Crystal record: Pb2Hg2Zn3Te7 (R3m)

Pb2Hg2Zn3Te7 was built from Cd2Hg2Zn3Te7 (R3m; itself made from CdTe by substitution) by replacing Cd by Pb.

The geometry is from HSE06 (our DFT code, 420 eV cutoff) under symmetry constraints. Values from r2SCAN (our DFT code) and the hybrid PBEsol0+SOC (our DFT code) follow a separate relaxation.

Computing times, on virtual CPUs of a shared AMD EPYC server
Method | k-points | One run
HSE06 (our DFT code) | 3×3×3 | 88 s on 4 CPUs
r2SCAN (our DFT code) | 7×7×7 | 3.9 min on 2 CPUs
r2SCAN+rVV10 (our DFT code) | 7×7×7 | 2.4 min on 4 CPUs
PBEsol0+SOC (our DFT code) | 4×4×4 | 9.2 min on 16 CPUs
One run is the wall time to compute the 14-atom cell from scratch, at fixed geometry with those k-points, plus any analysis of its bands, orbitals and charges, which differs between methods. Semilocal runs correct the energies, forces and stresses of HSE06 (our DFT code) and PBEsol0+SOC (our DFT code) for a coarse k-mesh, and a single run's time leaves them out.

A machine-learned potential finds that this structure, once disturbed, distorts and gains at least 44 meV per atom. The PBEsol0+SOC k-mesh misses a band edge, which was reached by a step of 0.09 eV along the r2SCAN bands. PBEsol0 is a global hybrid on PBEsol. The HSE06 k-mesh is coarse, which can put its gap about 0.1 eV off.

Property | HSE06 | r2SCAN | PBEsol0+SOC
Band gap (eV) | 1.22 | 0.83 | 1.35
Formation energy (eV/atom) | −0.378 | −0.334 | n/a
Volume per atom (Å³) | 35.57 | 35.31 | 33.99
Harmonic-mean electron mass (m_e) | n/a | 0.661 | n/a
Harmonic-mean hole mass (m_e) | n/a | 0.50 | n/a

In HSE06 the gap is indirect. Local-orbital LDA in the program SIESTA disagrees on the harmonic-mean electron mass, giving 0.136 m_e. SOGGA in the program VASP disagrees on the formation energy, giving −0.155 eV/atom.

At 0 K, HSE06 finds a vibration that is very soft or unstable.

The crystal is trigonal, R3m (No. 160, hexagonal axes), with a = 4.508 Å, c = 84.863 Å. Its sites are Zn 3a (0, 0, 0.0022), 3a (0, 0, 0.1484), 3a (0, 0, 0.8559); Pb 3a (0, 0, 0.4318), 3a (0, 0, 0.2857); Te 3a (0, 0, 0.0341), 3a (0, 0, 0.7463), 3a (0, 0, 0.4725), 3a (0, 0, 0.1805), 3a (0, 0, 0.8880), 3a (0, 0, 0.6002), 3a (0, 0, 0.3264); Hg 3a (0, 0, 0.7121), 3a (0, 0, 0.5659).